Relaxed structures: Fe3Pt

Hydrostatic pressure was applied to Fe3Pt. The atoms and the lattice relaxed at each pressure.

Fe3Pt (Pm-3m), at 3 GPa, spin-polarized, relaxed in PBE (VASP):
{"group": "Pm-3m", "cell": {"a": 3.713}, "sites": [["Fe", "3c", 0, 0.5, 0.5], ["Pt", "1a", 0, 0, 0]]}

Fe3Pt (Pm-3m), at 6 GPa, spin-polarized, relaxed in PBE (VASP):
{"group": "Pm-3m", "cell": {"a": 3.695}, "sites": [["Fe", "3c", 0, 0.5, 0.5], ["Pt", "1a", 0, 0, 0]]}

Fe3Pt (Pm-3m), at 9 GPa, spin-polarized, relaxed in PBE (VASP):
{"group": "Pm-3m", "cell": {"a": 3.679}, "sites": [["Fe", "3c", 0, 0.5, 0.5], ["Pt", "1a", 0, 0, 0]]}

Fe3Pt (Pm-3m), at 12 GPa, spin-polarized, relaxed in PBE (VASP):
{"group": "Pm-3m", "cell": {"a": 3.662}, "sites": [["Fe", "3c", 0, 0.5, 0.5], ["Pt", "1a", 0, 0, 0]]}
